Relaxed structures: HfTaMoSi6

Biaxial strain was applied to HfTaMoSi6 in the (100) plane. Positive strain is tensile. Indices refer to the conventional cell of the ordered crystal (P2). The atoms and the rest of the lattice relaxed, so that the only stress is the imposed one.

HfTaMoSi6 (P2), +1.2% biaxial strain in the (100) plane, relaxed in PBEsol (VASP):
{"group": "P2", "cell": {"a": 4.745, "b": 6.646, "c": 4.797, "beta": 119.17}, "sites": [["Hf", "1b", 0, 0.9968, 0.5], ["Mo", "1c", 0.5, 0.3328, 0], ["Si", "2e", 0.1654, 0.3362, 0.3239], ["Si", "2e", 0.1657, 0.6601, 0.8443], ["Si", "2e", 0.3129, 0.0037, 0.1535], ["Ta", "1d", 0.5, 0.6704, 0.5]]}

HfTaMoSi6 (P2), +2.4% biaxial strain in the (100) plane, relaxed in PBEsol (VASP):
{"group": "P2", "cell": {"a": 4.739, "b": 6.724, "c": 4.797, "beta": 118.33}, "sites": [["Hf", "1b", 0, 0.9963, 0.5], ["Mo", "1c", 0.5, 0.3337, 0], ["Si", "2e", 0.1654, 0.3365, 0.3238], ["Si", "2e", 0.1659, 0.6597, 0.8437], ["Si", "2e", 0.3131, 0.0035, 0.1517], ["Ta", "1d", 0.5, 0.6706, 0.5]]}

HfTaMoSi6 (P2), +3.6% biaxial strain in the (100) plane, relaxed in PBEsol (VASP):
{"group": "P2", "cell": {"a": 4.733, "b": 6.803, "c": 4.799, "beta": 117.5}, "sites": [["Hf", "1b", 0, 0.9958, 0.5], ["Mo", "1c", 0.5, 0.3345, 0], ["Si", "2e", 0.1654, 0.337, 0.3238], ["Si", "2e", 0.1662, 0.6593, 0.8431], ["Si", "2e", 0.3133, 0.0032, 0.1497], ["Ta", "1d", 0.5, 0.6708, 0.5]]}

HfTaMoSi6 (P2), +3.6% biaxial strain in the (100) plane, other dimensions held, relaxed in PBEsol (VASP):
{"group": "P2", "cell": {"a": 4.793, "b": 6.803, "c": 4.842, "beta": 118.24}, "sites": [["Hf", "1b", 0, 0.9962, 0.5], ["Mo", "1c", 0.5, 0.3338, 0], ["Si", "2e", 0.1662, 0.3368, 0.3241], ["Si", "2e", 0.1663, 0.6592, 0.8434], ["Si", "2e", 0.3128, 0.0037, 0.1516], ["Ta", "1d", 0.5, 0.6706, 0.5]]}
